Tetragonal CaIrNiP2 from first principles

The starting structure is a calculated one from the Alexandria database (agm005021496).

Structure relaxed by r2SCAN in our DFT code. Also run on that structure: the hybrid HSE06 (our DFT code). Relaxed separately: PBEsol (our DFT code) and the machine-learned potential PET-OMat-S.

Computing times, on virtual CPUs of a shared AMD EPYC server
Method | k-points | One run
r2SCAN (our DFT code) | 10×10×10 | 64 s on 1 CPU
r2SCAN (VASP) | 10×10×10 | not given
PBEsol (our DFT code) | 10×10×10 | 36 s on 1 CPU
TM (VASP) | 10×10×10 | not given
r2SCAN+rVV10 (our DFT code) | 10×10×10 | 42 s on 1 CPU
HSE06 (our DFT code) | 10×10×10 | 67 s on 8 CPUs
PET-OMat-S | n/a | under 1 s on 1 CPU
PBEsol+DMFT (w2dynamics) | 10×10×10 | not given
One run is the wall time to compute the 5-atom cell from scratch, at fixed geometry with those k-points, plus any analysis of its bands, orbitals and charges, which differs between methods. DMFT's k-points and times are for primitive cells, which can have fewer atoms, and one run covers its bands and all the iterations of its loop.

The properties listed below are for a state with no moment on Ni. The formation energy's elemental references include orthorhombic P. HSE06 tends to make a metal's bands too wide and its moments too large, so a GGA is often nearer to measurement. The density of states is a broadened average over interpolated bands, and can be 20% or more from the value at the Fermi level itself.

{"space_group": "I-4m2 (No. 119)", "abc_angstrom": [3.971, 3.971, 9.554], "angles": [90, 90, 90], "sites": [["P", "4e", 0, 0, 0.3799], ["Ca", "2a", 0, 0, 0], ["Ni", "2c", 0, 0.5, 0.25], ["Ir", "2d", 0.5, 0, 0.25]]}

Formation energy (eV/atom): r2SCAN gives −0.853, PBEsol gives −0.845, PET-OMat-S gives −0.781
Volume per atom (Å³): r2SCAN gives 15.06, PBEsol gives 14.80, PET-OMat-S gives 15.38
Bulk modulus (GPa): PET-OMat-S gives 121
Density of states at E_F (states/eV per atom): r2SCAN gives 0.59, HSE06 gives 0.37, PBEsol gives 0.62
Highest phonon at Γ (cm⁻¹): PBEsol gives 381, PET-OMat-S gives 351

It has no band gap in r2SCAN, and the states at the Fermi level are mainly Ni d and Ir d. It has none in HSE06 either. Dynamical mean-field theory (PBEsol+DMFT in w2dynamics; U = 8.5 eV and J = 0.93 eV on Ni d; a static U of 2 eV on P p) describes the paramagnet at 600 K. Such results depend on U and J, and some true Mott insulators stay metals. The paramagnet is a Fermi liquid. It has a mass enhancement of 1.1 and no large unscreened d moment.

At 0 K, PBEsol finds almost no stiffness against one strain, though local-orbital optB88-vdW in the program SIESTA finds no imaginary vibration at the zone centre.